Crystal record: TaMoNiPt (Pmmm)

This crystal was modelled from TaMoRhPt (Pmmm) by replacing Rh by Ni.

We optimised the atoms and lattice with plane-wave r2SCAN in our DFT code, keeping the symmetry. For comparison we relaxed it with the hybrid HSE06 (our DFT code), PBEsol (our DFT code) and the machine-learned potential PET-OMat-S.

Computing times, on virtual CPUs of a shared AMD EPYC server
Method | k-points | One run
r2SCAN (our DFT code) | 9×9×9 | 36 s on 1 CPU
PBEsol (our DFT code) | 9×9×9 | 25 s on 1 CPU
r2SCAN+rVV10 (VASP) | 9×9×9 | not given
SCAN+rVV10 (VASP) | 9×9×9 | not given
MN12-SX (VASP) | 8×8×8 | not given
HSE06 (our DFT code) | 7×7×7 | 44 s on 2 CPUs
PET-OMat-S | n/a | under 1 s on 1 CPU
One run is the wall time to compute the 4-atom cell from scratch, at fixed geometry with those k-points, plus any analysis of its bands, orbitals and charges, which differs between methods. MN12-SX (VASP) takes its exact exchange from every second k-point along each axis.

The properties listed below are for a state with no moment on Ni. The Fermi velocity is from interpolated bands, which at times puts it 10 to 20% too low. HSE06 tends to make a metal's bands too wide and its moments too large, so a GGA is often nearer to measurement. The density of states is a broadened average over interpolated bands, and can be 20% or more from the value at the Fermi level itself.

The crystal is orthorhombic (Pmmm). Its primitive cell in extended XYZ format, in Å:
4
Lattice="3.8575 0 0 0 3.8023 0 0 0 3.9851" pbc="T T T"
Mo 1.929 1.901 0
Ni 1.929 0 1.993
Ta 0 0 0
Pt 0 1.901 1.993

Property | r2SCAN | HSE06 | PBEsol | PET-OMat-S
Formation energy (eV/atom) | −0.328 | −0.317 | −0.342 | −0.323
Volume per atom (Å³) | 14.61 | 14.50 | 14.39 | 14.88
Bulk modulus (GPa) | n/a | 263 | 264 | 230
Density of states at E_F (states/eV per atom) | 0.71 | 0.51 | 0.75 | n/a
Shear modulus (GPa) | n/a | 114 | 116 | 95
Debye temperature from elasticity (K) | n/a | 374 | 376 | 343
Highest phonon at Γ (cm⁻¹) | 231 | 233 | 234 | 213
Mean Fermi velocity (10⁵ m/s) | 3.8 | 4.7 | 3.8 | n/a

It has no band gap in r2SCAN, and the states at the Fermi level are mainly Mo d and Ni d. It has none in MN12-SX or HSE06 either. The hybrid MN12-SX in the program VASP disagrees on the mean Fermi velocity, giving 7.0 × 10⁵ m/s.

At 0 K, r2SCAN finds no imaginary vibration at the zone centre.